Crystal record: Nb3Ru6In2Ga (Immm)

Nb3Ru6In2Ga was modelled from VRu2Ga (Fm-3m) by replacing V by Nb, then replacing 66.7% of the Ga by In in an ordered pattern.

The geometry is from r2SCAN (500 eV cutoff) under symmetry constraints. Values from PBEsol and the machine-learned potential PET-OMAD-S follow a separate relaxation.

Computing times, on virtual CPUs of a shared AMD EPYC server
Method | k-points | One run
r2SCAN | 7×7×7 | 76 s on 1 CPU
PBEsol | 7×7×7 | 85 s on 1 CPU
r2SCAN+SOC | 7×7×7 | 2.4 min on 4 CPUs
PET-OMAD-S | n/a | under 1 s on 1 CPU
One run is the wall time to compute the 12-atom cell from scratch, at fixed geometry with those k-points, plus any analysis of its bands, orbitals and charges, which differs between methods.

The density of states is a broadened average over interpolated bands, and can be 20% or more from the value at the Fermi level itself.

Property | Method and value
Formation energy (eV/atom) | r2SCAN gives −0.436, PBEsol gives −0.332, PET-OMAD-S gives −0.324
Volume per atom (Å³) | r2SCAN gives 15.49, PBEsol gives 15.24, PET-OMAD-S gives 15.23
Bulk modulus (GPa) | PBEsol gives 240, PET-OMAD-S gives 223
Density of states within 0.4 eV of E_F (states/eV per atom) | r2SCAN gives 0.19, PBEsol gives 0.21
Shear modulus (GPa) | PBEsol gives 109, PET-OMAD-S gives 109

It has no band gap in r2SCAN, and the states at the Fermi level are mainly Ru d and Nb d.

At 0 K, r2SCAN finds no imaginary vibration at the zone centre. Its r2SCAN energy of mixing from NbRu2Ga and NbRu2In in the Fm-3m structure is +8 meV/atom.

The crystal is orthorhombic (Immm). Its primitive cell in extended XYZ format, in Å:
12
Lattice="0 3.1391 3.1391 6.288 0 0 3.144 6.278 -3.1388" pbc="T T T"
Nb 3.144 6.268 -3.129
Nb 3.144 3.149 -0.01
Nb 6.288 6.278 0
In 6.288 6.277 -3.138
In 6.288 3.14 -0.001
Ga 3.144 6.278 0
Ru 4.685 7.813 -1.534
Ru 4.685 4.744 1.535
Ru 7.917 4.708 -1.569
Ru 7.891 7.813 -1.534
Ru 1.603 4.744 1.535
Ru 4.659 4.708 -1.569